Computed properties of VCr2Co3Rh2 (C2/m)

VCr2Co3Rh2 was built from VCr2Rh5 (I4/mmm) by replacing 60% of the Rh by Co in an ordered pattern.

Method
PBEsol: plane-wave DFT (VASP), gave the structure
SevenNet-0: machine-learned potential, relaxed for itself
SOGGA11: plane-wave DFT (VASP), at the PBEsol geometry

Computing times, on virtual CPUs of a shared Intel Xeon server
Method | k-points | One run
PBEsol (VASP) | 9×9×9 | 5.3 min on 16 CPUs
SOGGA11 (VASP) | 9×9×9 | 9.1 min on 8 CPUs
SevenNet-0 | n/a | under 1 s on 1 CPU
One run is the wall time to compute the 8-atom cell from scratch, at fixed geometry with those k-points, plus any analysis of its bands, orbitals and charges, which differs between methods.

SOGGA11 is a GGA of the Minnesota family, which keeps the gradient expansion to second order and was otherwise fitted to molecules. The density of states is a broadened average over interpolated bands, and can be 20% or more from the value at the Fermi level itself. Bulk VCr2Co3Rh2 was computed with parallel spins. At its relaxed geometry under PBEsol, one antiparallel start ends within 15 meV per magnetic atom, so the true order is left open.

Structure
The crystal is monoclinic (C2/m). Its primitive cell in POSCAR format:
VCr2Co3Rh2
1.0
-2.5597 2.5597 3.607
2.5387 -2.5387 3.5767
2.5258 2.5049 -3.5919
V Cr Rh Co
1 2 2 3
Direct
0 0 0
0.5 0 0.5
0 0.5 0.5
0.5 0.5 0
0 0.5 0
0.5 0.5 0.5
0.5 0 0
0 0 0.5

Properties
Property | PBEsol | SevenNet-0 | SOGGA11
Formation energy (eV/atom) | −0.045 | −0.047 | n/a
Spin moment per atom (μB) | 0.12 | n/a | 0.05
Volume per atom (Å³) | 11.52 | 12.13 | n/a
Bulk modulus (GPa) | n/a | 217 | n/a
Density of states within 0.4 eV of E_F (states/eV per atom) | 1.17 | n/a | 1.26

It has no band gap in PBEsol, and the states at the Fermi level are mainly Cr d and Co d. r2SCAN in the program GPAW has no result, as it didn't converge within the allowed steps.

Stability
At 0 K, SevenNet-0 finds it unstable, with imaginary vibration at the zone centre (down to 72i cm⁻¹). Its PBEsol energy of mixing from VCr2Rh5 and VCr2Co5 in the I4/mmm structure is +31 meV/atom.